Relaxed structures: Y3As2Bi

Films of Y3As2Bi with (10-10) faces were cut to different thicknesses. Each has the bulk's composition, and bare surfaces. Indices refer to the conventional cell of the ordered crystal (P-3m1). On the cubic axes of the simpler crystal in which As and Bi aren't told apart, (10-10) is of the type {211}. The in-plane lattice was held at the bulk's, and all atoms relaxed.

The (10-10) surface of Y3As2Bi (P-3m1), 3.6 Å film, relaxed in r2SCAN:
6
Lattice="4.2093 0 0 0 10.476 0 0 0 15.388" pbc="T T F"
As 0 0.957 6.021
Y 0 3.524 6.418
Y 2.105 0 7.694
Bi 2.105 5.238 7.694
Y 0 6.952 8.97
As 0 9.519 9.367

The (10-10) surface of Y3As2Bi (P-3m1), 3.6 Å film, relaxed in PBEsol:
6
Lattice="4.137 0 0 0 10.4233 0 0 0 15.388" pbc="T T F"
As 0 0.913 5.996
Y 0 3.471 6.435
Y 2.068 0 7.694
Bi 2.068 5.212 7.694
Y 0 6.952 8.953
As 0 9.51 9.392

The (10-10) surface of Y3As2Bi (P-3m1), 7.2 Å film, relaxed in r2SCAN:
12
Lattice="4.2093 0 0 0 10.476 0 0 0 18.9701" pbc="T T F"
As 0 1.43 6.62
Y 0 7.116 6.781
Bi 2.105 5.194 7.386
Y 2.105 0.107 7.768
Y 0 3.22 8.703
As 0 8.737 8.899
As 2.105 1.739 10.071
Y 2.105 7.256 10.267
Y 0 10.369 11.202
Bi 0 5.282 11.584
Y 2.105 3.36 12.189
As 2.105 9.046 12.35

The (10-10) surface of Y3As2Bi (P-3m1), 7.2 Å film, relaxed in PBEsol:
12
Lattice="4.137 0 0 0 10.4233 0 0 0 18.9701" pbc="T T F"
As 0 1.52 6.675
Y 0 7.106 6.783
Bi 2.068 5.15 7.423
Y 2.068 0.105 7.77
Y 0 3.235 8.8
As 0 8.737 8.886
As 2.068 1.687 10.084
Y 2.068 7.189 10.17
Y 0 10.318 11.2
Bi 0 5.274 11.547
Y 2.068 3.318 12.187
As 2.068 8.903 12.295

The (10-10) surface of Y3As2Bi (P-3m1), 10.7 Å film, relaxed in r2SCAN:
18
Lattice="4.2093 0 0 0 10.476 0 0 0 22.5521" pbc="T T F"
As 0 1.446 6.622
Y 0 7.168 6.739
Bi 2.105 5.179 7.209
Y 2.105 0.146 7.824
Y 0 3.229 8.702
As 0 8.773 8.9
Y 2.105 7.129 10.053
As 2.105 1.734 10.152
Y 0 0 11.276
Bi 0 5.238 11.276
As 2.105 8.742 12.4
Y 2.105 3.347 12.499
As 0 1.703 13.652
Y 0 7.247 13.851
Y 2.105 10.33 14.728
Bi 2.105 5.297 15.343
Y 0 3.308 15.814
As 0 9.03 15.93

The (10-10) surface of Y3As2Bi (P-3m1), 10.7 Å film, relaxed in PBEsol:
18
Lattice="4.137 0 0 0 10.4233 0 0 0 22.5521" pbc="T T F"
As 0 1.472 6.671
Y 0 7.135 6.786
Bi 2.068 5.123 7.285
Y 2.068 0.119 7.87
Y 0 3.215 8.774
As 0 8.755 8.927
Y 2.068 7.123 10.053
As 2.068 1.719 10.167
Y 0 0 11.276
Bi 0 5.212 11.276
As 2.068 8.704 12.385
Y 2.068 3.3 12.5
As 0 1.668 13.625
Y 0 7.208 13.778
Y 2.068 10.305 14.682
Bi 2.068 5.301 15.267
Y 0 3.288 15.766
As 0 8.952 15.881

The (10-10) surface of Y3As2Bi (P-3m1), 14.3 Å film, relaxed in r2SCAN:
24
Lattice="4.2093 0 0 0 10.476 0 0 0 26.1342" pbc="T T F"
As 0 1.378 6.557
Y 0 7.214 6.717
Bi 2.105 5.217 7.164
Y 2.105 0.126 7.806
Y 0 3.202 8.609
As 0 8.777 8.923
Y 2.105 7.148 10.039
As 2.105 1.741 10.105
Bi 0 5.176 11.154
Y 0 0.04 11.299
As 2.105 8.8 12.421
Y 2.105 3.328 12.481
As 0 1.676 13.713
Y 0 7.148 13.654
Y 2.105 10.436 14.835
Bi 2.105 5.3 14.98
As 0 8.735 16.029
Y 0 3.328 16.095
As 2.105 1.699 17.211
Y 2.105 7.274 17.525
Y 0 10.35 18.328
Bi 0 5.259 18.97
Y 2.105 3.262 19.417
As 2.105 9.098 19.577

The (10-10) surface of Y3As2Bi (P-3m1), 14.3 Å film, relaxed in PBEsol:
24
Lattice="4.137 0 0 0 10.4233 0 0 0 26.1342" pbc="T T F"
As 0 1.405 6.62
Y 0 7.171 6.801
Bi 2.068 5.154 7.283
Y 2.068 0.091 7.878
Y 0 3.182 8.72
As 0 8.762 8.978
As 2.068 1.715 10.143
Y 2.068 7.137 10.073
Bi 0 5.156 11.19
Y 0 0.034 11.336
As 2.068 8.752 12.427
Y 2.068 3.279 12.493
Y 0 7.145 13.641
As 0 1.671 13.707
Y 2.068 10.389 14.798
Bi 2.068 5.267 14.944
As 0 8.709 15.991
Y 0 3.286 16.061
As 2.068 1.662 17.156
Y 2.068 7.242 17.414
Y 0 10.332 18.257
Bi 0 5.269 18.851
Y 2.068 3.253 19.333
As 2.068 9.018 19.514
